CsZnBiF6 (P312)

CsZnBiF6 was derived from CsHgBiF6 (P312) by replacing Hg by Zn.

We optimised the atoms and lattice with plane-wave r2SCAN, keeping the symmetry. For comparison we relaxed it with the hybrid HSE06 and PBEsol.

Computing times, on virtual CPUs of a shared AMD EPYC server
Method | k-points | One run
r2SCAN | 5×5×4 | 37 s on 1 CPU
PBEsol | 5×5×4 | 29 s on 1 CPU
r2SCAN+SOC | 5×5×4 | 75 s on 1 CPU
HSE06 | 3×3×3 | 50 s on 1 CPU
HISS | 3×3×3 | 60 s on 1 CPU
One run is the wall time to compute the 9-atom cell from scratch, at fixed geometry with those k-points, plus any analysis of its bands, orbitals and charges, which differs between methods. Semilocal runs correct the energies, forces and stresses of HSE06 and HISS for a coarse k-mesh, and a single run's time leaves them out.

Spin-orbit coupling is left out of the properties listed below, though the crystal holds Bi. The HSE06 k-mesh is coarse, which can put its gap about 0.05 eV off.

The crystal is trigonal (P312). Its primitive cell in JSON:
{"lattice_angstrom": [[5.8516, 0.0, 0.0], [-2.9258, 5.0676, 0.0], [0.0, 0.0, 6.3559]], "species": ["F", "F", "F", "F", "F", "F", "Cs", "Zn", "Bi"], "fractional": [[0.9718, 0.3731, 0.6833], [0.6269, 0.5987, 0.6833], [0.4013, 0.0282, 0.6833], [0.6269, 0.0282, 0.3167], [0.4013, 0.3731, 0.3167], [0.9718, 0.5987, 0.3167], [0.0, 0.0, 0.0], [0.6667, 0.3333, 0.5], [0.3333, 0.6667, 0.5]]}

Band gap (eV): r2SCAN gives 4.96, HSE06 gives 5.87, PBEsol gives 4.48
Formation energy (eV/atom): r2SCAN gives −2.652, HSE06 gives −2.554, PBEsol gives −2.462
Volume per atom (Å³): r2SCAN gives 20.94, HSE06 gives 21.40, PBEsol gives 20.75
Bulk modulus (GPa): HSE06 gives 25, PBEsol gives 26

In r2SCAN the gap is indirect; the valence edge is mainly F p and Bi s.

At 0 K, r2SCAN finds it unstable, with imaginary vibration at the zone centre (down to 58i cm⁻¹).